Relaxed structures: MgZn4O5

In MgZn4O5, a fraction x of the Mg atoms was replaced by Sn. Every composition used one cell of 20 atoms with 2 of these sites, and the atoms and the lattice relaxed.

SnZn4O5 (I-4), relaxed in PBEsol (VASP):
{"group": "I-4", "cell": {"a": 7.41, "c": 4.739}, "sites": [["O", "2d", 0, 0.5, 0.75], ["O", "8g", 0.1129, 0.7806, 0.2195], ["Sn", "2b", 0, 0, 0.5], ["Zn", "8g", 0.0975, 0.307, 0.999]]}
